Zr2NbCo4Ge4 (Imm2)

Zr2NbCo4Ge4 was built from Hf3Co4Ge4 (Immm) by replacing Hf by Nb, then replacing 66.7% of the Nb by Zr in an ordered pattern.

How was it computed?
Our DFT code relaxed the cell in r2SCAN, with our DFT code's soft PAW datasets, plane waves to 500 eV, Gaussian smearing of 0.1 eV. A copy was also relaxed with the hybrid HSE06 (our DFT code) and PBEsol (our DFT code).

Computing times, on virtual CPUs of a shared AMD EPYC server
Method | k-points | One run
r2SCAN (our DFT code) | 8×8×8 | 2.5 min on 1 CPU
r2SCAN (GPAW) | 8×8×8 | not given
PBEsol (our DFT code) | 8×8×8 | 1.8 min on 1 CPU
r2SCAN (our DFT code, second run) | 8×8×8 | 2 min on 1 CPU
HISS (our DFT code) | 8×8×8 | 2.3 min on 16 CPUs
HSE06 (our DFT code) | 8×8×8 | 89 s on 16 CPUs
One run is the wall time to compute the 11-atom cell from scratch, at fixed geometry with those k-points, plus any analysis of its bands, orbitals and charges, which differs between methods.

The properties listed below are for a state with no moment on Co. HSE06 tends to make a metal's bands too wide and its moments too large, so a GGA is often nearer to measurement. The density of states is a broadened average over interpolated bands, and can be 20% or more from the value at the Fermi level itself.

Where are the atoms?
The crystal is orthorhombic (Imm2). Its primitive cell in extended XYZ format, in Å:
11
Lattice="-3.7944 0 0 0 6.5701 0 1.8972 -3.2851 -6.3609" pbc="T T T"
Co -1.897 5.232 -2.258
Co 0 -1.964 -4.088
Co -1.897 1.338 -2.258
Co 0 1.964 -4.088
Ge -1.897 4.586 -0.022
Ge -1.897 1.984 -0.022
Ge -1.897 3.285 -3.612
Ge 0 0 -2.724
Zr -1.897 3.285 -6.358
Zr -1.897 0 -4.728
Nb 0 3.285 -1.644

What does the calculation predict?
Formation energy (eV/atom): r2SCAN gives −0.499, HSE06 gives −0.395, PBEsol gives −0.633
Volume per atom (Å³): r2SCAN gives 14.42, HSE06 gives 14.23, PBEsol gives 14.19
Bulk modulus (GPa): PBEsol gives 191
Density of states within 0.4 eV of E_F (states/eV per atom): r2SCAN gives 0.64, HSE06 gives 0.39, PBEsol gives 0.70

It has no band gap in r2SCAN, and the states at the Fermi level are mainly Co d. It has none in HISS or HSE06 either.

What is known of its stability?
At 0 K, PBEsol finds no imaginary vibration at the zone centre. Its r2SCAN energy of mixing from Nb3Co4Ge4 and Zr3Co4Ge4 in the Immm structure is −11 meV/atom.